Relaxed structures: Ag6AlBi

In Ag6AlBi, one Al atom in 4 was replaced by Mg, Si or Zn. All runs used one cell of 32 atoms, in which the atoms and the lattice relaxed.

Mg substituting for Al in Ag6AlBi (Pmm2), 1 in 4, relaxed in PBE:
{"group": "Imm2", "cell": {"a": 9.505, "b": 12.795, "c": 10.182}, "sites": [["Ag", "4c", 0.2477, 0.5, 0.169], ["Ag", "4c", 0.2491, 0, 0.1683], ["Ag", "4d", 0, 0.1117, 0.5754], ["Ag", "4d", 0, 0.1147, 0.0887], ["Ag", "4d", 0, 0.2481, 0.8537], ["Ag", "4d", 0, 0.2508, 0.3486], ["Ag", "4d", 0, 0.3874, 0.0802], ["Ag", "4d", 0, 0.3876, 0.5839], ["Ag", "8e", 0.2455, 0.3857, 0.4138], ["Ag", "8e", 0.2491, 0.3866, 0.9095], ["Al", "2a", 0, 0, 0.3342], ["Al", "2b", 0, 0.5, 0.3337], ["Al", "2b", 0, 0.5, 0.8334], ["Bi", "8e", 0.2471, 0.2474, 0.6584], ["Mg", "2a", 0, 0, 0.8365]]}

Si substituting for Al in Ag6AlBi (Pmm2), 1 in 4, relaxed in PBE:
{"group": "Imm2", "cell": {"a": 9.436, "b": 12.956, "c": 10.085}, "sites": [["Ag", "4c", 0.2493, 0, 0.1697], ["Ag", "4c", 0.2496, 0, 0.67], ["Ag", "4d", 0, 0.1114, 0.582], ["Ag", "4d", 0, 0.1114, 0.0801], ["Ag", "4d", 0, 0.25, 0.3521], ["Ag", "4d", 0, 0.2544, 0.851], ["Ag", "4d", 0, 0.3888, 0.085], ["Ag", "4d", 0, 0.3891, 0.5828], ["Ag", "8e", 0.2498, 0.1126, 0.9107], ["Ag", "8e", 0.2499, 0.3878, 0.9116], ["Al", "2a", 0, 0, 0.3341], ["Al", "2b", 0, 0.5, 0.3364], ["Al", "2b", 0, 0.5, 0.8374], ["Bi", "8e", 0.2497, 0.2497, 0.1556], ["Si", "2a", 0, 0, 0.8355]]}

Zn substituting for Al in Ag6AlBi (Pmm2), 1 in 4, relaxed in PBE:
{"group": "Imm2", "cell": {"a": 9.43, "b": 12.962, "c": 10.082}, "sites": [["Ag", "4c", 0.2491, 0.5, 0.169], ["Ag", "4c", 0.2497, 0, 0.1687], ["Ag", "4d", 0, 0.1115, 0.0844], ["Ag", "4d", 0, 0.1116, 0.5841], ["Ag", "4d", 0, 0.2506, 0.3525], ["Ag", "4d", 0, 0.2514, 0.8522], ["Ag", "4d", 0, 0.3887, 0.5832], ["Ag", "4d", 0, 0.3889, 0.0816], ["Ag", "8e", 0.249, 0.1125, 0.4101], ["Ag", "8e", 0.2497, 0.3873, 0.411], ["Al", "2a", 0, 0, 0.3374], ["Al", "2b", 0, 0.5, 0.3349], ["Al", "2b", 0, 0.5, 0.8345], ["Bi", "8e", 0.25, 0.2506, 0.1556], ["Zn", "2a", 0, 0, 0.8348]]}
